Relaxed structures: In4Ga3AlN8

Shear strain was applied to In4Ga3AlN8 between [001] and [010]. The strain is the decrease of the right angle between them, in hundredths of a radian. Indices refer to the conventional cell of the ordered crystal (Pm). Only the atoms relaxed in the strained cells.

In4Ga3AlN8 (Pm), relaxed in PBE (VASP):
{"group": "Pm", "cell": {"a": 5.875, "b": 3.376, "c": 11.051, "beta": 90.03}, "sites": [["Al", "1a", 0.3365, 0, 0.9948], ["Ga", "1a", 0.3368, 0, 0.5045], ["Ga", "1a", 0.6583, 0, 0.7575], ["Ga", "1b", 0.83, 0.5, 0.9917], ["In", "1a", 0.6651, 0, 0.2423], ["In", "1b", 0.1704, 0.5, 0.7543], ["In", "1b", 0.1721, 0.5, 0.2463], ["In", "1b", 0.8284, 0.5, 0.5075], ["N", "1a", 0.3377, 0, 0.326], ["N", "1a", 0.3511, 0, 0.8251], ["N", "1a", 0.6432, 0, 0.5783], ["N", "1a", 0.659, 0, 0.0447], ["N", "1b", 0.1759, 0.5, 0.0437], ["N", "1b", 0.1853, 0.5, 0.5579], ["N", "1b", 0.815, 0.5, 0.8126], ["N", "1b", 0.8351, 0.5, 0.3129]]}

In4Ga3AlN8 (Pm), relaxed in AM05 (SIESTA):
{"group": "Pm", "cell": {"a": 5.844, "b": 3.358, "c": 10.985, "beta": 90.07}, "sites": [["Al", "1a", 0.336, 0, 0.9952], ["Ga", "1a", 0.3366, 0, 0.5048], ["Ga", "1a", 0.6589, 0, 0.7581], ["Ga", "1b", 0.8304, 0.5, 0.9917], ["In", "1a", 0.665, 0, 0.2415], ["In", "1b", 0.1708, 0.5, 0.7542], ["In", "1b", 0.1724, 0.5, 0.2461], ["In", "1b", 0.8276, 0.5, 0.508], ["N", "1a", 0.3382, 0, 0.3262], ["N", "1a", 0.3516, 0, 0.8247], ["N", "1a", 0.6422, 0, 0.579], ["N", "1a", 0.6604, 0, 0.0438], ["N", "1b", 0.1744, 0.5, 0.0436], ["N", "1b", 0.1853, 0.5, 0.5575], ["N", "1b", 0.8151, 0.5, 0.8125], ["N", "1b", 0.8351, 0.5, 0.3129]]}

In4Ga3AlN8 (Pm), +1.5% shear strain between [001] and [010], relaxed in PBE (VASP):
16
Lattice="-0.0035 0 -5.8747 -0.0253 -3.3762 0 -11.0508 -0.0829 0" pbc="T T T"
N -7.609 -1.749 -4.906
In -5.458 -1.719 -4.867
Ga -0.107 -1.695 -4.876
N -2.086 -1.704 -4.788
In -8.401 -3.432 -3.907
Ga -2.707 -3.392 -3.868
N -10.559 -0.091 -3.872
N -4.688 -3.41 -3.779
N -1.934 -0.016 -2.063
Ga -5.502 -3.413 -1.979
N -7.45 -0.057 -1.984
Al -0.059 -0.008 -1.977
N -4.899 -1.726 -1.089
N -10.581 -1.778 -1.033
In -8.342 -1.742 -1.011
In -2.728 -1.7 -1.001

In4Ga3AlN8 (Pm), +1.5% shear strain between [001] and [010], relaxed in AM05 (SIESTA):
16
Lattice="-0.0052 0 -5.8442 -0.0252 -3.3585 0 -10.9849 -0.0824 -0.0031" pbc="T T T"
N -7.565 -1.74 -4.882
Ga -0.108 -1.688 -4.854
In -5.422 -1.708 -4.838
N -2.076 -1.695 -4.764
In -8.36 -3.414 -3.888
Ga -2.686 -3.373 -3.851
N -10.506 -0.092 -3.863
N -4.653 -3.392 -3.755
N -1.927 -0.015 -2.055
Ga -5.467 -3.394 -1.969
N -7.403 -0.057 -1.978
Al -0.054 -0.009 -1.964
N -4.874 -1.717 -1.085
N -10.52 -1.771 -1.023
In -8.295 -1.732 -1.01
In -2.713 -1.69 -0.999

In4Ga3AlN8 (Pm), +3% shear strain between [001] and [010], relaxed in PBE (VASP):
16
Lattice="-0.0035 -0.0001 -5.8747 -0.0506 -3.3762 0 -11.0508 -0.1658 0" pbc="T T T"
N -7.621 -1.809 -4.906
In -5.471 -1.749 -4.866
Ga -0.12 -1.703 -4.876
N -2.099 -1.72 -4.789
In -8.427 -3.488 -3.907
Ga -2.733 -3.408 -3.868
N -10.559 -0.182 -3.871
N -4.713 -3.444 -3.778
N -1.934 -0.031 -2.063
Ga -5.528 -3.449 -1.979
N -7.45 -0.113 -1.984
Al -0.059 -0.016 -1.977
N -4.911 -1.764 -1.088
N -10.593 -1.869 -1.033
In -8.355 -1.795 -1.011
In -2.741 -1.711 -1.001

In4Ga3AlN8 (Pm), +3% shear strain between [001] and [010], relaxed in AM05 (SIESTA):
16
Lattice="-0.0052 -0.0001 -5.8442 -0.0503 -3.3585 0 -10.9849 -0.1649 -0.0031" pbc="T T T"
N -7.577 -1.801 -4.883
Ga -0.12 -1.696 -4.854
In -5.435 -1.737 -4.838
N -2.089 -1.711 -4.765
In -8.385 -3.47 -3.888
Ga -2.711 -3.389 -3.851
N -10.506 -0.184 -3.862
N -4.678 -3.425 -3.754
N -1.927 -0.031 -2.056
Ga -5.492 -3.429 -1.969
N -7.403 -0.113 -1.978
Al -0.055 -0.017 -1.965
N -4.886 -1.754 -1.084
N -10.532 -1.862 -1.022
In -8.307 -1.785 -1.009
In -2.725 -1.701 -0.999

In4Ga3AlN8 (Pm), +4.5% shear strain between [001] and [010], relaxed in PBE (VASP):
16
Lattice="-0.0035 -0.0001 -5.8747 -0.076 -3.3762 0 -11.0508 -0.2486 0" pbc="T T T"
N -7.633 -1.87 -4.907
In -5.484 -1.779 -4.866
Ga -0.132 -1.711 -4.877
N -2.112 -1.736 -4.789
In -8.452 -3.544 -3.907
Ga -2.758 -3.424 -3.868
N -10.558 -0.273 -3.87
N -4.738 -3.478 -3.777
N -1.935 -0.046 -2.063
Ga -5.553 -3.486 -1.979
N -7.45 -0.169 -1.985
Al -0.06 -0.025 -1.977
N -4.923 -1.802 -1.087
N -10.606 -1.96 -1.032
In -8.368 -1.848 -1.011
In -2.753 -1.722 -1.001

In4Ga3AlN8 (Pm), +4.5% shear strain between [001] and [010], relaxed in AM05 (SIESTA):
16
Lattice="-0.0052 -0.0001 -5.8442 -0.0755 -3.3585 0 -10.9849 -0.2473 -0.0031" pbc="T T T"
N -7.589 -1.862 -4.883
Ga -0.132 -1.704 -4.855
In -5.447 -1.765 -4.838
N -2.101 -1.727 -4.765
In -8.411 -3.525 -3.889
Ga -2.737 -3.404 -3.851
N -10.506 -0.275 -3.862
N -4.704 -3.458 -3.754
N -1.928 -0.047 -2.056
Ga -5.517 -3.465 -1.968
N -7.404 -0.169 -1.979
Al -0.055 -0.026 -1.965
N -4.899 -1.792 -1.083
N -10.544 -1.954 -1.021
In -8.32 -1.838 -1.01
In -2.738 -1.713 -0.999
